Relaxed structures: Fe3Co

In Fe3Co, every Co atom was replaced by Mn, Rh, Pd or Pt. Each began in the structure of Fe3Co, and the atoms and the lattice relaxed within its symmetry.

Fe3Mn (R-3m), spin-polarized, relaxed in LDA (VASP):
{"group": "R-3m", "cell": {"a": 7.787, "c": 2.36}, "sites": [["Fe", "9d", 0, 0.5, 0.5], ["Mn", "3b", 0, 0, 0.5]]}

Fe3Pd (R-3m), spin-polarized, relaxed in LDA (VASP):
{"group": "R-3m", "cell": {"a": 8.121, "c": 2.512}, "sites": [["Fe", "9d", 0, 0.5, 0.5], ["Pd", "3b", 0, 0, 0.5]]}

Fe3Pt (R-3m), spin-polarized, relaxed in LDA (VASP):
{"group": "R-3m", "cell": {"a": 8.142, "c": 2.552}, "sites": [["Fe", "9d", 0, 0.5, 0.5], ["Pt", "3b", 0, 0, 0.5]]}

Fe3Pd (R-3m), held on the lattice of Fe3Co, spin-polarized, relaxed in LDA (VASP):
{"group": "R-3m", "cell": {"a": 7.791, "c": 2.395}, "sites": [["Fe", "9d", 0, 0.5, 0.5], ["Pd", "3b", 0, 0, 0.5]]}
